Relaxed structures: AgY2Ge2

In AgY2Ge2, every Y atom was replaced by Gd, Dy or Lu. Each began in the structure of AgY2Ge2, and the atoms and the lattice relaxed within its symmetry.

AgLu2Ge2 (P4/mbm), relaxed in PBEsol (GPAW):
{"group": "P4/mbm", "cell": {"a": 6.911, "c": 4.135}, "sites": [["Ag", "2a", 0, 0, 0], ["Ge", "4g", 0.1291, 0.3709, 0], ["Lu", "4h", 0.1739, 0.6739, 0.5]]}

AgLu2Ge2 (P4/mbm), held on the lattice of AgY2Ge2, relaxed in PBE (VASP):
{"group": "P4/mbm", "cell": {"a": 7.158, "c": 4.275}, "sites": [["Ag", "2a", 0, 0, 0], ["Ge", "4g", 0.128, 0.372, 0], ["Lu", "4h", 0.1748, 0.6748, 0.5]]}
